Computed properties of HfPtTe4 (C2/m)

HfPtTe4 was built from PtTe2 (P-3m1) by replacing 50% of the Pt by Hf in an ordered pattern.

How was it computed?
PBE+D3(BJ): plane-wave DFT (VASP), gave the structure

Computing times, on virtual CPUs of a shared server
Method | k-points | One run
PBE+D3(BJ) (VASP) | 9×9×9 | 3.9 min on 2 CPUs
r2SCAN+rVV10 (VASP) | 9×9×9 | 14 min on 2 CPUs
One run is the wall time to compute the 6-atom cell from scratch, at fixed geometry with those k-points, plus any analysis of its bands, orbitals and charges, which differs between methods.

The cell's proportions changed by 32% as it relaxed. A machine-learned potential finds that this structure, once disturbed, distorts and gains at least 63 meV per atom. The plasma energy is the unscreened one, from the bands' slopes on the Fermi surface, which was sampled on a fine grid of its own, and not on the k-mesh. It is not the plasmon's energy, which is shifted by transitions between bands. Among metals that have been measured, Drude fits to optical data mostly come within 10% of such values for simple and noble metals. They are up to about 40% lower for transition metals and their compounds, and lower still for strongly correlated ones. The mean over directions is a root mean square. Spin-orbit coupling can matter with Hf and Pt: in tests on metals with 5d elements, it lowered the plasma energy by 5% typically and 17% at most. The product ρλ of resistivity and mean free path follows from the Fermi surface alone, which was sampled on a fine grid of its own, and not on the k-mesh. It assumes one mean free path λ for all electrons, and gives neither ρ nor λ by itself. The smaller it is, the less resistivity a thin film's or wire's surfaces add. As a guide to real films it is rough: among metals that have been measured, fits to resistivity against thickness match it for some, and are larger for most, at times tenfold. The mean over directions is a harmonic one. Spin-orbit coupling can matter with Hf and Pt: in tests on W and Pt, it raised ρλ by 10 to 25%.

Where are the atoms?
data_HfPtTe4
_symmetry_space_group_name_H-M 'C2/m'
_symmetry_Int_Tables_number 12
_cell_length_a 14.078
_cell_length_b 3.945
_cell_length_c 6.584
_cell_angle_alpha 90
_cell_angle_beta 116.14
_cell_angle_gamma 90
loop_
_atom_site_label
_atom_site_fract_x
_atom_site_fract_y
_atom_site_fract_z
Te1 0.1309 0 0.4782
Te2 0.3645 0 0.0458
Hf1 0 0 0
Pt1 0 0.5 0.5

What does the calculation predict?
Method | Formation energy (eV/atom) | Volume per atom (Å³) | Drude plasma energy (mean over directions), in eV | Resistivity times mean free path, ρλ (mean over directions), in 10⁻¹⁶ Ω m²
PBE+D3(BJ) | −0.459 | 27.36 | 2.70 | 31.8

It has no band gap in PBE+D3(BJ), and the states at the Fermi level are mainly Te p and Pt d.